Computed properties of ZrMo2B2 (I4/mmm)

This crystal was modelled from ZrV2B2 (I4/mmm) by replacing V by Mo.

The geometry is from PBEsol (our DFT code, 420 eV cutoff) under symmetry constraints. Values from the machine-learned potential SevenNet-0 follow a separate relaxation.

Computing times, on virtual CPUs of a shared AMD EPYC server
Method | k-points | One run
PBEsol (our DFT code) | 10×10×10 | 15 s on 1 CPU
r2SCAN (our DFT code) | 10×10×10 | 25 s on 1 CPU
TM (VASP) | 10×10×10 | not given
HSE06 (our DFT code) | 8×8×8 | 37 s on 2 CPUs
SevenNet-0 | n/a | under 1 s on 1 CPU
One run is the wall time to compute the 5-atom cell from scratch, at fixed geometry with those k-points, plus any analysis of its bands, orbitals and charges, which differs between methods.

The plasma energy is the unscreened one, from the bands' slopes on the Fermi surface, which was sampled on a fine grid of its own, and not on the k-mesh. It is not the plasmon's energy, which is shifted by transitions between bands. Among metals that have been measured, Drude fits to optical data mostly come within 10% of such values for simple and noble metals. They are up to about 40% lower for transition metals and their compounds, and lower still for strongly correlated ones. The mean over directions is a root mean square. The product ρλ of resistivity and mean free path follows from the Fermi surface alone, which was sampled on a fine grid of its own, and not on the k-mesh. It assumes one mean free path λ for all electrons, and gives neither ρ nor λ by itself. The smaller it is, the less resistivity a thin film's or wire's surfaces add. As a guide to real films it is rough: among metals that have been measured, fits to resistivity against thickness match it for some, and are larger for most, at times tenfold. The mean over directions is a harmonic one.

Property | Method and value
Formation energy (eV/atom) | PBEsol gives −0.451, SevenNet-0 gives −0.448
Volume per atom (Å³) | PBEsol gives 12.67, SevenNet-0 gives 13.03
Drude plasma energy (mean over directions), in eV | PBEsol gives 5.59
Resistivity times mean free path, ρλ (mean over directions), in 10⁻¹⁶ Ω m² | PBEsol gives 10.87

It has no band gap in PBEsol, and the states at the Fermi level are mainly Mo d and Zr d. It has none in HSE06 either.

At 0 K, PBEsol finds it unstable against strain.

The crystal is tetragonal (I4/mmm). Its primitive cell in POSCAR format:
ZrMo2B2
1.0
0 -3.5617 0
-3.5617 0 0
1.7809 -1.7809 -4.9923
B Mo Zr
2 2 1
Direct
0.4126 0.5874 0.1748
0.5874 0.4126 0.8252
0.75 0.75 0.5
0.25 0.25 0.5
0 0 0